Relaxed structures: Li3Au

One point defect at a time was put into Li3Au: Li vacancy (next to 4 Au and 4 Li); Li vacancy (next to 8 Li); Au vacancy. The perfect cell has 32 atoms. Its lattice was held, and the atoms relaxed.

A neutral Li vacancy (next to 4 Au and 4 Li) in Li3Au (Fm-3m), 32-atom cell, relaxed in PBEsol (Quantum ESPRESSO):
{"group": "F-43m", "cell": {"a": 12.434}, "sites": [["Au", "16e", 0.1209, 0.1209, 0.6209], ["Au", "16e", 0.1278, 0.1278, 0.1278], ["Li", "4b", 0, 0, 0.5], ["Li", "4c", 0.25, 0.25, 0.25], ["Li", "4d", 0.25, 0.25, 0.75], ["Li", "16e", 0.0906, 0.0906, 0.9094], ["Li", "16e", 0.1281, 0.1281, 0.3719], ["Li", "24f", 0, 0, 0.2568], ["Li", "24g", 0.0126, 0.25, 0.75]]}

A neutral Li vacancy (next to 8 Li) in Li3Au (Fm-3m), 32-atom cell, relaxed in PBEsol (Quantum ESPRESSO):
{"group": "Fm-3m", "cell": {"a": 12.434}, "sites": [["Au", "8c", 0.25, 0.25, 0.25], ["Au", "24e", 0, 0, 0.2407], ["Li", "4a", 0, 0, 0], ["Li", "24d", 0, 0.25, 0.25], ["Li", "32f", 0.1158, 0.1158, 0.3842], ["Li", "32f", 0.1277, 0.1277, 0.1277]]}

A neutral Au vacancy in Li3Au (Fm-3m), 32-atom cell, relaxed in PBEsol (Quantum ESPRESSO):
{"group": "Fm-3m", "cell": {"a": 12.434}, "sites": [["Au", "4b", 0, 0, 0.5], ["Au", "24d", 0, 0.25, 0.25], ["Li", "8c", 0.25, 0.25, 0.25], ["Li", "24e", 0, 0, 0.2653], ["Li", "32f", 0.1236, 0.1236, 0.1236], ["Li", "32f", 0.1281, 0.1281, 0.3719]]}
